Computed properties of AgRu3 (I4/mmm)

AgRu3 was derived from AgAl3 (I4/mmm; itself made from Al by substitution) by replacing Al by Ru.

How was it computed?
PBEsol: plane-wave DFT, gave the structure
PET-OMat-S: machine-learned potential, relaxed for itself

Computing times, on virtual CPUs of a shared Intel Xeon (Granite Rapids) server
Method | k-points | One run
PBEsol | 13×13×13 | 1.9 min on 1 CPU
r2SCAN | 13×13×13 | 82 s on 1 CPU
PET-OMat-S | n/a | under 1 s on 1 CPU
One run is the wall time to compute the 4-atom cell from scratch, at fixed geometry with those k-points, plus any analysis of its bands, orbitals and charges, which differs between methods.

The plasma energy is the unscreened one, from the bands' slopes on the Fermi surface, which was sampled on a fine grid of its own, and not on the k-mesh. It is not the plasmon's energy, which is shifted by transitions between bands. Among metals that have been measured, Drude fits to optical data mostly come within 10% of such values for simple and noble metals. They are up to about 40% lower for transition metals and their compounds, and lower still for strongly correlated ones. The mean over directions is a root mean square, and can be far from the value in any one direction: here the values in the basal plane and along c differ by a factor of up to 1.7. The resistivity is only the part that phonons cause in a perfect, ordered crystal, by the Boltzmann equation with harmonic phonons and no thermal expansion. In tests, half of 39 compounds measured 1.2 to 2 times PBEsol's, in part from their defects. A third measured more, carbides often several times as much, and a few somewhat less. With a mean free path under about 3 nm a real metal's resistivity begins to saturate. That is left out, and may be why PBEsol puts titanium's and vanadium's about 25% high. The mean over directions is the inverse of the mean conductivity, and is near a polycrystal's value.

Where are the atoms?
data_AgRu3
_symmetry_space_group_name_H-M 'I4/mmm'
_symmetry_Int_Tables_number 139
_cell_length_a 3.776
_cell_length_b 3.776
_cell_length_c 7.876
_cell_angle_alpha 90
_cell_angle_beta 90
_cell_angle_gamma 90
loop_
_atom_site_label
_atom_site_fract_x
_atom_site_fract_y
_atom_site_fract_z
Ru1 0 0 0
Ru2 0 0.5 0.25
Ag1 0 0 0.5

What does the calculation predict?
Method | Formation energy (eV/atom) | Volume per atom (Å³) | Resistivity from phonons at 300 K (mean over directions), in μΩ cm | Drude plasma energy (mean over directions), in eV
PBEsol | 0.538 | 14.04 | 25.4 | 6.22
PET-OMat-S | 0.548 | 14.57 | n/a | n/a

It has no band gap in PBEsol, and the states at the Fermi level are mainly Ru d.

What is known of its stability?
At 0 K, PBEsol finds no imaginary vibration in a supercell of 108 atoms, though PET-OMat-S finds a vibration that is very soft or unstable. In PBEsol it is unstable against its elements.